Computed properties of SrSiN2 (P4/nmm)

This crystal was built from SrTiN2 (P4/nmm) by replacing Ti by Sn, then replacing Sn by Si.

The geometry is from PBE (VASP, 520 eV cutoff) under symmetry constraints. Values from the machine-learned potential PET-MAD-S 1.6 follow a separate relaxation.

Computing times, on virtual CPUs of a shared server
Method | k-points | One run
PBE (VASP) | 10×10×5 | 1.9 min on 1 CPU
r2SCAN (VASP) | 10×10×5 | 3.1 min on 2 CPUs
PET-MAD-S 1.6 | n/a | under 1 s on 1 CPU
One run is the wall time to compute the 8-atom cell from scratch, at fixed geometry with those k-points, plus any analysis of its bands, orbitals and charges, which differs between methods.

A machine-learned potential finds that this structure, once disturbed, distorts and gains at least 246 meV per atom. The density of states is a broadened average over interpolated bands, and can be 20% or more from the value at the Fermi level itself. The orbitals' densities at the program's own Fermi level add up to more than the PBE density of states. Two such values in three are over 10% too low, and some by half.

The crystal is tetragonal (P4/nmm). Its primitive cell in fractional coordinates:
a, b, c = 3.673, 3.673, 7.667 Å; α, β, γ = 90°, 90°, 90°
N 0 0.5 0.8161
N 0.5 0 0.1839
N 0 0 0.5
N 0.5 0.5 0.5
Si 0.5 0 0.4061
Si 0 0.5 0.5939
Sr 0 0.5 0.1603
Sr 0.5 0 0.8397

At 0 K, local-orbital optB88-vdW in the program CP2K finds almost no stiffness against one strain.

Property | PBE | PET-MAD-S 1.6
Formation energy (eV/atom) | −0.848 | −1.114
Volume per atom (Å³) | 12.93 | 12.56
Bulk modulus (GPa) | n/a | 148
Density of states at E_F (states/eV per atom) | 0.08 | n/a
Highest phonon at Γ (cm⁻¹) | n/a | 947

It has no band gap in PBE, and the states at the Fermi level are mainly N p.

A sample of this composition has been made, with a cell that fits P21/c (Gál et al., 2004).